Bi3SbSi6S18 (P3)

Bi3SbSi6S18 was modelled from Bi2Si3O9 (P63/m) by replacing O by S, then replacing 25% of the Bi by Sb in an ordered pattern.

Method
Structure relaxed by HSE06 in the program VASP. Relaxed separately: r2SCAN (VASP) and the machine-learned potential PET-MAD-S 1.6.

Computing times, on virtual CPUs of a shared AMD EPYC server
Method | k-points | One run
HSE06 (VASP) | 2×2×2 | 9.2 min on 16 CPUs
r2SCAN (VASP) | 3×3×2 | 4.5 min on 4 CPUs
DSH (VASP) | 2×2×1 | 4.6 min on 8 CPUs
PET-MAD-S 1.6 | n/a | under 1 s on 1 CPU
One run is the wall time to compute the 28-atom cell from scratch, at fixed geometry with those k-points, plus any analysis of its bands, orbitals and charges, which differs between methods. One run of DSH (VASP) leaves out the run for its permittivity. Semilocal runs correct the energies, forces and stresses of HSE06 (VASP) for a coarse k-mesh, and a single run's time leaves them out.

Spin-orbit coupling is left out of the properties listed below, though the crystal holds Bi and Sb. The formation energy's elemental references include the S8 molecule. The HSE06 k-mesh is coarse, which can put its gap about 0.05 eV off.

Structure
data_Bi3SbSi6S18
_symmetry_space_group_name_H-M 'P3'
_symmetry_Int_Tables_number 143
_cell_length_a 8.48
_cell_length_b 8.48
_cell_length_c 12.196
_cell_angle_alpha 90
_cell_angle_beta 90
_cell_angle_gamma 120
loop_
_atom_site_label
_atom_site_fract_x
_atom_site_fract_y
_atom_site_fract_z
S1 0.2225 0.2778 0.2528
S2 0.2786 0.0603 0.7593
S3 0.0531 0.6625 0.597
S4 0.4015 0.0492 0.3987
S5 0.4001 0.0486 0.1061
S6 0.0573 0.6414 0.8894
Si1 0.2695 0.0551 0.2523
Si2 0.2112 0.2714 0.7473
Sb1 0.3333 0.6667 0.9751
Bi1 0.6667 0.3333 0.0192
Bi2 0.6667 0.3333 0.4905
Bi3 0.3333 0.6667 0.5067

Stability
At 0 K, PET-MAD-S 1.6 finds a vibration that is very soft or unstable.

Properties
Property | HSE06 | r2SCAN | PET-MAD-S 1.6
Band gap (eV) | 2.87 | 2.27 | n/a
Formation energy (eV/atom) | −0.462 | −0.519 | −0.546
Volume per atom (Å³) | 27.12 | 26.72 | 26.89
Harmonic-mean electron mass (m_e) | n/a | 0.881 | n/a

In HSE06 the gap is nearly direct; the valence edge is mainly S p.